TiRu2IrO8 (Pmmm)

TiRu2IrO8 was modelled from HfRu2IrO8 (Pmmm; itself made from RuO2 by substitution) by replacing Hf by Ti.

PBE: plane-wave DFT (VASP), gave the structure
SevenNet-0: machine-learned potential, relaxed for itself

Computing times, on virtual CPUs of a shared server
Method | k-points | One run
PBE (VASP) | 10×5×5 | 4.2 min on 8 CPUs
SCAN (VASP) | 10×5×5 | 14 min on 8 CPUs
SevenNet-0 | n/a | under 1 s on 1 CPU
One run is the wall time to compute the 12-atom cell from scratch, at fixed geometry with those k-points, plus any analysis of its bands, orbitals and charges, which differs between methods.

The density of states is a broadened average over interpolated bands, and can be 20% or more from the value at the Fermi level itself. PBE often misses the gap of magnetic compounds like this one. The spins were started parallel, and another order may lie lower.

Property | PBE | SevenNet-0
Formation energy (eV/atom) | −1.455 | n/a
Spin moment per atom (μB) | 0.01 | n/a
Volume per atom (Å³) | 10.78 | 10.88
Bulk modulus (GPa) | n/a | 233
Density of states within 0.4 eV of E_F (states/eV per atom) | 0.55 | n/a

It has no band gap in PBE, and the states at the Fermi level are mainly Ru d and O p.

At 0 K, SevenNet-0 finds it unstable, with imaginary vibration at the zone centre (down to 126i cm⁻¹).

The crystal is orthorhombic (Pmmm). Its primitive cell in extended XYZ format, in Å:
12
Lattice="0 0 3.1028 -6.4582 0 0 0 -6.455 0" pbc="T T T"
O -3.229 -1.993 1.551
O -3.229 -4.462 1.551
O -1.965 0 0
O -4.493 0 0
O 0 -5.189 1.551
O 0 -1.266 1.551
O -5.213 -3.228 0
O -1.245 -3.228 0
Ru 0 0 0
Ru 0 -3.228 1.551
Ti -3.229 -3.228 0
Ir -3.229 0 1.551